Relaxed structures: ScZrTaO6

Films of ScZrTaO6 with (100) faces were cut to different thicknesses. Each has the bulk's composition, and bare surfaces. The in-plane lattice was held at the bulk's, and all atoms relaxed.

ScZrTaO6 (P42nm), relaxed in r2SCAN+D3(BJ):
{"group": "P4_2nm", "cell": {"a": 4.787, "c": 9.504}, "sites": [["O", "4c", 0.1909, 0.1909, 0.5089], ["O", "4c", 0.1919, 0.1919, 0.8255], ["O", "4c", 0.2049, 0.2049, 0.1688], ["Sc", "2a", 0, 0, 0.0002], ["Ta", "2a", 0, 0, 0.6673], ["Zr", "2a", 0, 0, 0.3333]]}

The (100) surface of ScZrTaO6 (P42nm), 4.8 Å film, relaxed in HSE06:
18
Lattice="4.7908 0 0 0 9.5014 0 0 0 17.3516" pbc="T T F"
O 1.643 3.133 6.473
O 1.599 6.473 6.572
O 1.535 9.371 6.57
Zr 2.166 1.574 7.453
Sc 2.168 4.755 7.455
Ta 2.166 7.912 7.593
O 3.443 3.148 8.291
O 3.414 6.424 8.315
O 3.425 9.401 8.26
O 1.018 1.673 9.037
O 1.03 4.65 9.092
O 1.048 7.899 9.061
Ta 4.561 3.161 9.758
Sc 4.564 0.004 9.897
Zr 4.562 6.325 9.898
O 3.994 1.722 10.78
O 3.93 4.62 10.782
O 4.038 7.884 10.879

The (100) surface of ScZrTaO6 (P42nm), 4.8 Å film, relaxed in PBEsol:
18
Lattice="4.7882 0 0 0 9.4767 0 0 0 17.3516" pbc="T T F"
O 1.614 3.128 6.486
O 1.569 6.453 6.588
O 1.523 9.346 6.579
Zr 2.167 1.568 7.467
Sc 2.163 4.743 7.458
Ta 2.168 7.89 7.609
O 3.448 9.378 8.245
O 3.459 3.145 8.258
O 3.436 6.404 8.284
O 1.042 1.666 9.068
O 1.054 4.64 9.107
O 1.065 7.884 9.094
Ta 4.562 3.151 9.743
Sc 4.557 0.004 9.893
Zr 4.562 6.306 9.885
O 3.963 1.714 10.763
O 3.917 4.608 10.773
O 4.008 7.866 10.865

The (100) surface of ScZrTaO6 (P42nm), 4.8 Å film, relaxed in r2SCAN:
18
Lattice="4.7989 0 0 0 9.5183 0 0 0 17.3516" pbc="T T F"
O 1.618 3.141 6.479
O 1.574 6.487 6.588
O 1.525 9.382 6.58
Zr 2.173 1.576 7.456
Sc 2.172 4.764 7.453
Ta 2.172 7.924 7.604
O 3.452 9.415 8.249
O 3.47 3.159 8.263
O 3.439 6.435 8.293
O 1.04 1.675 9.058
O 1.052 4.656 9.103
O 1.071 7.918 9.088
Ta 4.571 3.165 9.748
Sc 4.572 0.005 9.898
Zr 4.572 6.335 9.896
O 3.973 1.728 10.763
O 3.925 4.623 10.772
O 4.018 7.9 10.872

The (100) surface of ScZrTaO6 (P42nm), 4.8 Å film, relaxed in r2SCAN+D3(BJ):
18
Lattice="4.785 0 0 0 9.5058 0 0 0 17.3516" pbc="T T F"
O 1.605 3.137 6.482
O 1.561 6.478 6.591
O 1.515 9.37 6.581
Zr 2.167 1.574 7.456
Sc 2.167 4.759 7.453
Ta 2.167 7.914 7.604
O 3.448 9.403 8.243
O 3.467 3.155 8.257
O 3.436 6.425 8.286
O 1.044 1.672 9.065
O 1.056 4.651 9.109
O 1.074 7.908 9.095
Ta 4.559 3.161 9.748
Sc 4.559 0.006 9.898
Zr 4.56 6.327 9.896
O 3.954 1.725 10.761
O 3.907 4.617 10.77
O 3.997 7.89 10.87

The (100) surface of ScZrTaO6 (P42nm), 7.2 Å film, relaxed in HSE06:
27
Lattice="4.7908 0 0 0 9.5014 0 0 0 19.7457" pbc="T T F"
O 1.843 3.137 6.45
O 1.742 6.455 6.53
O 1.694 9.397 6.533
Sc 2.354 4.751 7.436
Zr 2.318 1.59 7.477
Ta 2.267 7.911 7.558
O 3.485 6.455 8.321
O 3.495 9.39 8.279
O 3.515 3.128 8.398
O 0.983 1.656 8.982
O 0.975 4.66 8.989
O 1.035 7.9 8.961
Sc 0 0.016 9.873
Ta 0 3.164 9.873
Zr 0 6.277 9.873
O 3.808 1.656 10.764
O 3.815 4.66 10.757
O 3.756 7.9 10.785
O 1.276 3.128 11.348
O 1.306 6.455 11.425
O 1.296 9.39 11.466
Ta 2.524 7.911 12.187
Zr 2.473 1.59 12.269
Sc 2.437 4.751 12.31
O 3.049 6.455 13.216
O 3.097 9.397 13.213
O 2.948 3.137 13.295

The (100) surface of ScZrTaO6 (P42nm), 7.2 Å film, relaxed in PBEsol:
27
Lattice="4.7882 0 0 0 9.4767 0 0 0 19.7457" pbc="T T F"
O 1.826 3.136 6.454
O 1.719 6.429 6.544
O 1.692 9.372 6.53
Sc 2.351 4.738 7.441
Zr 2.319 1.583 7.483
Ta 2.269 7.889 7.571
O 3.511 6.445 8.298
O 3.515 9.368 8.268
O 3.529 3.118 8.378
O 0.998 1.648 8.997
O 0.999 4.647 9.004
O 1.05 7.884 8.988
Sc 0 0.02 9.873
Ta 0 3.155 9.873
Zr 0 6.257 9.873
O 3.79 1.648 10.749
O 3.79 4.647 10.742
O 3.738 7.884 10.758
O 1.259 3.118 11.367
O 1.277 6.445 11.448
O 1.273 9.368 11.477
Ta 2.52 7.889 12.175
Zr 2.47 1.583 12.262
Sc 2.437 4.738 12.305
O 3.069 6.429 13.202
O 3.097 9.372 13.216
O 2.962 3.136 13.291

The (100) surface of ScZrTaO6 (P42nm), 7.2 Å film, relaxed in r2SCAN:
27
Lattice="4.7989 0 0 0 9.5183 0 0 0 19.7457" pbc="T T F"
O 1.824 3.147 6.448
O 1.719 6.465 6.539
O 1.688 9.41 6.532
Sc 2.357 4.76 7.432
Zr 2.324 1.592 7.474
Ta 2.271 7.924 7.562
O 3.508 6.47 8.301
O 3.517 9.405 8.267
O 3.537 3.135 8.381
O 0.999 1.66 8.995
O 0.995 4.665 9
O 1.054 7.917 8.98
Sc 0 0.018 9.873
Ta 0 3.169 9.873
Zr 0 6.286 9.873
O 3.804 4.665 10.746
O 3.8 1.66 10.751
O 3.745 7.917 10.766
O 1.262 3.135 11.365
O 1.29 6.47 11.445
O 1.282 9.405 11.478
Ta 2.528 7.924 12.184
Zr 2.475 1.592 12.272
Sc 2.442 4.76 12.313
O 3.08 6.465 13.207
O 3.111 9.41 13.214
O 2.975 3.147 13.298

The (100) surface of ScZrTaO6 (P42nm), 7.2 Å film, relaxed in r2SCAN+D3(BJ):
27
Lattice="4.785 0 0 0 9.5058 0 0 0 19.7457" pbc="T T F"
O 1.81 3.143 6.451
O 1.704 6.456 6.544
O 1.674 9.398 6.536
Sc 2.352 4.754 7.433
Zr 2.318 1.589 7.474
Ta 2.265 7.913 7.563
O 3.506 6.46 8.292
O 3.515 9.394 8.26
O 3.533 3.133 8.373
O 1.004 1.657 9.002
O 1.001 4.659 9.007
O 1.059 7.908 8.99
Sc 0 0.018 9.873
Ta 0 3.164 9.873
Zr 0 6.277 9.873
O 3.781 1.657 10.743
O 3.784 4.659 10.739
O 3.726 7.908 10.756
O 1.252 3.133 11.373
O 1.279 6.46 11.453
O 1.27 9.394 11.486
Ta 2.52 7.913 12.183
Zr 2.467 1.589 12.272
Sc 2.433 4.754 12.313
O 3.081 6.456 13.202
O 3.111 9.398 13.21
O 2.975 3.143 13.295

The (100) surface of ScZrTaO6 (P42nm), 9.6 Å film, relaxed in HSE06:
36
Lattice="4.7908 0 0 0 9.5014 0 0 0 22.1398" pbc="T T F"
O 1.774 3.139 6.448
O 1.68 6.459 6.518
O 1.621 9.392 6.526
Sc 2.268 4.758 7.442
Zr 2.243 1.586 7.461
Ta 2.184 7.908 7.556
O 3.41 6.448 8.33
O 3.424 9.388 8.271
O 3.466 3.131 8.389
O 0.93 1.642 8.964
O 0.912 4.681 8.973
O 0.952 7.899 8.952
Ta 4.72 3.165 9.839
Sc 4.655 0.003 9.86
Zr 4.663 6.313 9.897
O 3.823 1.674 10.769
O 3.82 4.648 10.767
O 3.758 7.895 10.847
O 1.363 3.145 11.293
O 1.427 6.424 11.371
O 1.424 9.398 11.373
Zr 2.268 1.562 12.243
Sc 2.259 4.753 12.28
Ta 2.325 7.916 12.3
O 3.347 3.149 13.188
O 3.326 6.392 13.176
O 3.308 9.432 13.167
O 1.015 1.697 13.81
O 1.07 7.881 13.751
O 1.029 4.638 13.869
Ta 4.58 3.157 14.583
Sc 4.664 0.007 14.697
Zr 4.638 6.337 14.679
O 4.075 1.709 15.622
O 4.016 4.641 15.613
O 4.17 7.89 15.692

The (100) surface of ScZrTaO6 (P42nm), 9.6 Å film, relaxed in PBEsol:
36
Lattice="4.7882 0 0 0 9.4767 0 0 0 22.1398" pbc="T T F"
O 1.751 3.137 6.454
O 1.654 6.434 6.529
O 1.625 9.367 6.521
Sc 2.264 4.744 7.446
Zr 2.243 1.58 7.47
Ta 2.184 7.885 7.568
O 3.43 6.436 8.31
O 3.439 9.365 8.269
O 3.474 3.121 8.372
O 0.94 1.629 8.977
O 0.929 4.672 8.982
O 0.959 7.886 8.972
Ta 4.72 3.157 9.838
Sc 4.645 0.005 9.863
Zr 4.658 6.295 9.897
O 3.81 1.669 10.768
O 3.801 4.633 10.761
O 3.749 7.878 10.84
O 1.355 3.14 11.3
O 1.416 6.408 11.372
O 1.407 9.372 11.379
Zr 2.264 1.556 12.243
Sc 2.251 4.744 12.277
Ta 2.326 7.896 12.302
O 3.353 3.147 13.167
O 3.334 6.367 13.162
O 3.323 9.41 13.158
O 1.036 1.698 13.83
O 1.08 7.859 13.768
O 1.045 4.627 13.871
Ta 4.578 3.146 14.572
Sc 4.658 0.006 14.694
Zr 4.637 6.318 14.67
O 4.048 1.695 15.611
O 4.019 4.629 15.619
O 4.146 7.875 15.686

The (100) surface of ScZrTaO6 (P42nm), 9.6 Å film, relaxed in r2SCAN:
36
Lattice="4.7989 0 0 0 9.5183 0 0 0 22.1398" pbc="T T F"
O 1.755 3.149 6.444
O 1.659 6.47 6.521
O 1.618 9.405 6.521
Sc 2.271 4.767 7.436
Zr 2.249 1.588 7.456
Ta 2.188 7.92 7.556
O 3.43 6.462 8.311
O 3.443 9.403 8.262
O 3.484 3.138 8.371
O 0.944 1.642 8.971
O 0.929 4.688 8.977
O 0.967 7.917 8.963
Ta 4.73 3.171 9.836
Sc 4.661 0.004 9.859
Zr 4.67 6.324 9.896
O 3.821 1.678 10.761
O 3.814 4.652 10.759
O 3.755 7.912 10.84
O 1.356 3.153 11.3
O 1.422 6.437 11.378
O 1.415 9.411 11.381
Zr 2.27 1.564 12.244
Sc 2.262 4.763 12.281
Ta 2.33 7.93 12.304
O 3.366 3.158 13.176
O 3.343 6.401 13.168
O 3.328 9.447 13.162
O 1.031 1.703 13.829
O 1.085 7.897 13.768
O 1.044 4.644 13.878
Ta 4.587 3.161 14.583
Sc 4.67 0.007 14.704
Zr 4.648 6.347 14.684
O 4.058 1.711 15.618
O 4.017 4.646 15.619
O 4.155 7.908 15.696

The (100) surface of ScZrTaO6 (P42nm), 9.6 Å film, relaxed in r2SCAN+D3(BJ):
36
Lattice="4.785 0 0 0 9.5058 0 0 0 22.1398" pbc="T T F"
O 1.739 3.145 6.449
O 1.643 6.46 6.528
O 1.606 9.393 6.526
Sc 2.266 4.76 7.439
Zr 2.244 1.586 7.458
Ta 2.182 7.909 7.559
O 3.427 6.453 8.305
O 3.44 9.39 8.258
O 3.48 3.135 8.366
O 0.948 1.639 8.98
O 0.934 4.683 8.986
O 0.971 7.908 8.974
Ta 4.717 3.167 9.837
Sc 4.649 0.004 9.86
Zr 4.656 6.315 9.897
O 3.804 1.676 10.757
O 3.796 4.646 10.755
O 3.739 7.903 10.835
O 1.346 3.15 11.305
O 1.412 6.428 11.382
O 1.403 9.398 11.384
Zr 2.264 1.562 12.243
Sc 2.256 4.757 12.279
Ta 2.325 7.92 12.303
O 3.364 3.155 13.166
O 3.34 6.392 13.16
O 3.326 9.436 13.154
O 1.035 1.7 13.835
O 1.088 7.888 13.774
O 1.048 4.638 13.882
Ta 4.574 3.156 14.581
Sc 4.659 0.007 14.701
Zr 4.637 6.339 14.681
O 4.036 1.708 15.612
O 3.998 4.64 15.614
O 4.132 7.898 15.691
